Relaxed structures: GaAl3PSb3

Films of GaAl3PSb3 with (11-20) faces were cut to different thicknesses. Each has the bulk's composition, and bare surfaces. Indices refer to the conventional cell of the ordered crystal (R3m). The in-plane lattice was held at the bulk's, and all atoms relaxed.

GaAl3PSb3 (R3m), relaxed in r2SCAN+rVV10:
{"group": "R3m", "cell": {"a": 4.235, "c": 41.519}, "sites": [["Al", "3a", 0, 0, 0.2518], ["Al", "3a", 0, 0, 0.4981], ["Al", "3a", 0, 0, 0.7445], ["Ga", "3a", 0, 0, 0.0049], ["P", "3a", 0, 0, 0.6876], ["Sb", "3a", 0, 0, 0.1878], ["Sb", "3a", 0, 0, 0.4342], ["Sb", "3a", 0, 0, 0.9411]]}

The (11-20) surface of GaAl3PSb3 (R3m), 4.2 Å film, relaxed in r2SCAN:
16
Lattice="14.0938 -0.0035 0 -1.2797 7.249 0 0 0 15.1169" pbc="T T F"
Sb 7.141 5.203 6.124
Sb 3.222 7.16 6.132
Sb 11.088 3.246 6.154
P 0.757 1.582 6.706
Al 9.554 5.125 7.239
Ga 13.455 3.35 7.305
Al 5.63 7.078 7.263
Al 2.972 1.673 7.398
Al 2.332 5.297 7.719
Ga 12.815 6.975 7.812
Al 10.194 1.501 7.878
Al 6.27 3.454 7.854
P 0.117 5.207 8.411
Sb 7.781 1.578 8.993
Sb 3.862 3.536 8.984
Sb 10.448 6.87 8.963

The (11-20) surface of GaAl3PSb3 (R3m), 4.2 Å film, relaxed in PBEsol:
16
Lattice="14.0564 -0.001 0 -1.2751 7.2225 0 0 0 15.1169" pbc="T T F"
Sb 11.061 3.242 6.139
Sb 7.131 5.206 6.114
Sb 3.223 7.148 6.123
P 0.756 1.576 6.68
Ga 13.417 3.338 7.311
Al 9.522 5.086 7.275
Al 5.609 7.042 7.3
Al 2.964 1.664 7.417
Al 2.327 5.275 7.7
Al 10.159 1.475 7.842
Al 6.247 3.431 7.817
Ga 12.779 6.949 7.806
P 0.119 5.187 8.437
Sb 7.768 1.595 9.003
Sb 3.861 3.537 8.994
Sb 10.424 6.853 8.978

The (11-20) surface of GaAl3PSb3 (R3m), 6.4 Å film, relaxed in r2SCAN:
24
Lattice="14.0938 -0.0035 0 -1.2797 7.249 0 0 0 17.2339" pbc="T T F"
Sb 7.036 4.933 6.147
Sb 11.07 3.137 6.171
Sb 3.033 6.738 6.179
P 0.633 1.434 6.567
Al 9.577 5.213 6.847
Al 2.92 1.596 6.928
Al 5.588 7.026 6.86
Ga -0.553 3.426 7.061
Ga 0.261 0.189 8.617
Sb 7.79 1.567 8.617
Al 10.458 2.103 8.617
Sb 3.865 3.4 8.617
Al 6.506 3.932 8.617
P 0.09 5.167 8.617
Al 2.442 5.671 8.617
Sb 10.436 6.981 8.617
Ga -0.553 3.426 10.173
Al 2.92 1.596 10.306
Al 9.577 5.213 10.387
Al 5.588 7.026 10.374
P 0.633 1.434 10.667
Sb 11.07 3.137 11.063
Sb 7.036 4.933 11.087
Sb 3.033 6.738 11.055

The (11-20) surface of GaAl3PSb3 (R3m), 6.4 Å film, relaxed in PBEsol:
24
Lattice="14.0564 -0.001 0 -1.2751 7.2225 0 0 0 17.2339" pbc="T T F"
Sb 7.015 4.909 6.141
Sb 11.044 3.12 6.163
Sb 3.032 6.7 6.179
P 0.618 1.416 6.555
Al 9.542 5.171 6.905
Al 5.57 6.981 6.927
Al 2.905 1.567 6.974
Ga -0.558 3.403 7.089
Ga 0.284 0.203 8.617
Sb 7.783 1.597 8.617
Al 10.451 2.152 8.617
Sb 3.86 3.407 8.617
Al 6.5 3.969 8.617
P 0.088 5.155 8.617
Al 2.436 5.687 8.617
Sb 10.416 6.983 8.617
Ga -0.558 3.403 10.145
Al 2.905 1.567 10.259
Al 9.542 5.171 10.329
Al 5.57 6.981 10.307
P 0.618 1.416 10.679
Sb 11.044 3.12 11.071
Sb 7.015 4.909 11.092
Sb 3.032 6.7 11.055

The (11-20) surface of GaAl3PSb3 (R3m), 8.5 Å film, relaxed in r2SCAN:
32
Lattice="14.0938 -0.0035 0 -1.2797 7.249 0 0 0 19.3508" pbc="T T F"
Sb 11.115 3.157 6.102
Sb 7.049 4.928 6.089
Sb 3.001 6.737 6.087
P 0.614 1.425 6.707
Al 9.569 5.137 6.935
Al 5.531 6.94 6.902
Al 2.907 1.525 7.055
Ga -0.599 3.4 7.231
Al 10.381 1.969 8.39
Al 2.421 5.591 8.447
Al 6.46 3.816 8.458
Sb 7.747 1.482 8.606
Ga 0.222 0.112 8.652
Sb 3.828 3.342 8.693
P 0.085 5.128 8.699
Sb 10.399 6.905 8.703
Sb 11.039 3.281 10.648
P 0.725 1.503 10.652
Ga -0.418 3.737 10.699
Sb 7.108 5.106 10.745
Sb 3.188 6.967 10.658
Al 7.1 0.191 10.893
Al 3.061 1.966 10.904
Al 9.741 5.593 10.961
Ga -1.239 7.024 12.12
Al 2.267 5.15 12.296
Al 10.209 1.513 12.416
Al 6.171 3.316 12.449
P -0.026 5.05 12.644
Sb 10.475 6.781 13.249
Sb 7.689 1.303 13.261
Sb 3.641 3.112 13.264

The (11-20) surface of GaAl3PSb3 (R3m), 8.5 Å film, relaxed in PBEsol:
32
Lattice="14.0564 -0.001 0 -1.2751 7.2225 0 0 0 19.3508" pbc="T T F"
Sb 11.093 3.152 6.088
Sb 7.032 4.905 6.086
Sb 2.992 6.711 6.074
P 0.606 1.412 6.714
Al 9.536 5.096 6.991
Al 5.504 6.89 6.954
Al 2.9 1.502 7.113
Ga 13.452 3.38 7.261
Al 10.358 1.976 8.37
Al 2.415 5.586 8.432
Al 6.452 3.818 8.455
Sb 7.733 1.487 8.617
Ga 0.227 0.111 8.665
Sb 3.824 3.347 8.721
P 0.086 5.118 8.709
Sb 10.375 6.892 8.729
P 0.724 1.506 10.642
Sb 11.012 3.281 10.621
Sb 3.187 6.959 10.63
Ga -0.411 3.722 10.686
Sb 7.095 5.098 10.734
Al 7.089 0.207 10.895
Al 3.053 1.974 10.919
Al 9.72 5.588 10.981
Ga 12.814 6.992 12.09
Al 2.263 5.113 12.238
Al 10.173 1.485 12.359
Al 6.141 3.279 12.397
P -0.031 5.023 12.637
Sb 7.67 1.294 13.265
Sb 3.629 3.1 13.277
Sb 10.456 6.763 13.263

The (11-20) surface of GaAl3PSb3 (R3m), 10.6 Å film, relaxed in r2SCAN:
40
Lattice="14.0938 -0.0035 0 -1.2797 7.249 0 0 0 21.4678" pbc="T T F"
Sb 11.119 3.124 6.14
Sb 7.037 4.891 6.074
Sb 2.968 6.672 6.123
P 0.581 1.398 6.755
Al 9.563 5.124 6.877
Al 5.519 6.906 6.859
Al 2.877 1.488 7.011
Ga 13.483 3.378 7.286
Sb 7.748 1.472 8.526
Al 10.394 1.957 8.452
Al 6.441 3.788 8.452
Al 2.404 5.563 8.512
Sb 3.82 3.321 8.591
Sb 10.417 6.901 8.599
Ga 0.221 0.118 8.74
P 0.071 5.118 8.773
Al 7.054 0.127 10.734
P 0.705 1.454 10.734
Al 3.054 1.913 10.734
Sb 11.04 3.23 10.734
Ga -0.408 3.733 10.734
Sb 7.069 5.051 10.734
Al 9.684 5.521 10.734
Sb 3.134 6.883 10.734
Ga 0.221 0.118 12.727
P 0.071 5.118 12.694
Sb 7.748 1.472 12.941
Sb 3.82 3.321 12.877
Sb 10.417 6.901 12.869
Al 10.394 1.957 13.016
Al 6.441 3.788 13.016
Al 2.404 5.563 12.955
Ga 13.483 3.378 14.182
Al 2.877 1.488 14.457
Al 9.563 5.124 14.591
Al 5.519 6.906 14.608
P 0.581 1.398 14.713
Sb 11.119 3.124 15.328
Sb 2.968 6.672 15.345
Sb 7.037 4.891 15.394

The (11-20) surface of GaAl3PSb3 (R3m), 10.6 Å film, relaxed in PBEsol:
40
Lattice="14.0564 -0.001 0 -1.2751 7.2225 0 0 0 21.4678" pbc="T T F"
Sb 11.094 3.106 6.142
Sb 7.017 4.865 6.077
Sb 2.958 6.637 6.125
P 0.566 1.386 6.764
Al 9.529 5.081 6.927
Al 5.496 6.858 6.913
Al 2.866 1.465 7.058
Ga 13.437 3.364 7.323
Sb 7.734 1.48 8.533
Al 10.374 1.965 8.455
Al 6.43 3.79 8.455
Al 2.398 5.558 8.515
Sb 3.815 3.323 8.601
Sb 10.399 6.886 8.607
Ga 0.229 0.119 8.755
P 0.071 5.109 8.788
Al 7.039 0.14 10.734
P 0.702 1.454 10.734
Al 3.046 1.916 10.734
Sb 11.019 3.225 10.734
Ga -0.399 3.717 10.734
Sb 7.051 5.039 10.734
Al 9.659 5.508 10.734
Sb 3.129 6.865 10.734
Ga 0.229 0.119 12.713
P 0.071 5.109 12.679
Sb 7.734 1.48 12.934
Sb 3.815 3.323 12.867
Sb 10.399 6.886 12.861
Al 10.374 1.965 13.012
Al 6.43 3.79 13.013
Al 2.398 5.558 12.953
Ga 13.437 3.364 14.145
Al 2.866 1.465 14.41
Al 9.529 5.081 14.541
Al 5.496 6.858 14.554
P 0.566 1.386 14.704
Sb 11.094 3.106 15.326
Sb 2.958 6.637 15.342
Sb 7.017 4.865 15.391

The (11-20) surface of GaAl3PSb3 (R3m), 10.6 Å film, relaxed in r2SCAN+rVV10:
40
Lattice="14.0539 -0.002 0 -1.2754 7.2241 0 0 0 21.4678" pbc="T T F"
Sb 11.089 3.111 6.142
Sb 7.017 4.87 6.076
Sb 2.957 6.642 6.125
P 0.574 1.389 6.76
Al 9.538 5.108 6.882
Al 5.504 6.883 6.865
Al 2.869 1.483 7.014
Ga 13.443 3.369 7.295
Sb 7.728 1.469 8.531
Al 10.367 1.956 8.455
Al 6.425 3.779 8.455
Al 2.398 5.547 8.516
Sb 3.811 3.311 8.596
Sb 10.39 6.88 8.605
Ga 0.221 0.117 8.748
P 0.07 5.102 8.781
Al 7.035 0.131 10.734
P 0.701 1.451 10.734
Al 3.046 1.909 10.734
Sb 11.012 3.22 10.734
Ga -0.405 3.719 10.734
Sb 7.05 5.034 10.734
Al 9.657 5.504 10.734
Sb 3.127 6.861 10.734
Ga 0.221 0.117 12.72
P 0.07 5.102 12.687
Sb 7.728 1.469 12.937
Sb 3.811 3.311 12.872
Sb 10.39 6.88 12.863
Al 10.367 1.956 13.013
Al 6.425 3.779 13.013
Al 2.398 5.547 12.952
Ga 13.443 3.369 14.173
Al 2.869 1.483 14.454
Al 9.538 5.108 14.586
Al 5.504 6.883 14.603
P 0.574 1.389 14.708
Sb 11.089 3.111 15.326
Sb 2.957 6.642 15.342
Sb 7.017 4.87 15.392
